Relaxed structures: Hf2Ge

Superlattices of Hf2Ge and Ti2Ge were built with (001) interfaces. Each has n planes of Hf and then n of Ti, and n was varied. Each stands free: its atoms and lattice relaxed, so the two kinds of layer share one in-plane lattice. The two pure crystals are given unstrained, in the same structure.

Hf2Ge (I4/mcm), relaxed in r2SCAN (VASP):
{"group": "I4/mcm", "cell": {"a": 6.595, "c": 5.268}, "sites": [["Ge", "4a", 0, 0, 0.25], ["Hf", "8h", 0.155, 0.345, 0.5]]}

Hf2Ge (I4/mcm), relaxed in LDA (VASP):
{"group": "I4/mcm", "cell": {"a": 6.5, "c": 5.217}, "sites": [["Ge", "4a", 0, 0, 0.25], ["Hf", "8h", 0.1548, 0.3452, 0.5]]}

HfTiGe (P4/mbm), 1 + 1 superlattice, relaxed in PBEsol (GPAW):
{"group": "P4/mbm", "cell": {"a": 6.365, "c": 5.167}, "sites": [["Ge", "4e", 0, 0, 0.239], ["Hf", "4h", 0.1565, 0.6565, 0.5], ["Ti", "4g", 0.1507, 0.3493, 0]]}

HfTiGe (P4/mbm), 1 + 1 superlattice, relaxed in LDA (VASP):
{"group": "P4/mbm", "cell": {"a": 6.298, "c": 5.142}, "sites": [["Ge", "4e", 0, 0, 0.2388], ["Hf", "4h", 0.1556, 0.6556, 0.5], ["Ti", "4g", 0.1502, 0.3498, 0]]}

HfTiGe (P4/nbm), 2 + 2 superlattice, relaxed in PBEsol (GPAW):
{"group": "P4/nbm", "origin": 2, "cell": {"a": 6.367, "c": 10.33}, "sites": [["Ge", "2a", 0.25, 0.25, 0], ["Ge", "2b", 0.25, 0.25, 0.5], ["Ge", "4g", 0.25, 0.25, 0.2403], ["Hf", "8m", 0.0939, 0.5939, 0.3697], ["Ti", "8m", 0.0987, 0.5987, 0.8802]]}

Ti2Ge (I4/mcm), relaxed in r2SCAN (VASP):
{"group": "I4/mcm", "cell": {"a": 6.19, "c": 5.066}, "sites": [["Ge", "4a", 0, 0, 0.25], ["Ti", "8h", 0.1518, 0.3482, 0]]}

Ti2Ge (I4/mcm), relaxed in PBEsol (GPAW):
{"group": "I4/mcm", "cell": {"a": 6.131, "c": 5.049}, "sites": [["Ge", "4a", 0, 0, 0.25], ["Ti", "8h", 0.1512, 0.3488, 0]]}

Ti2Ge (I4/mcm), relaxed in LDA (VASP):
{"group": "I4/mcm", "cell": {"a": 6.068, "c": 5.028}, "sites": [["Ge", "4a", 0, 0, 0.25], ["Ti", "8h", 0.15, 0.35, 0]]}
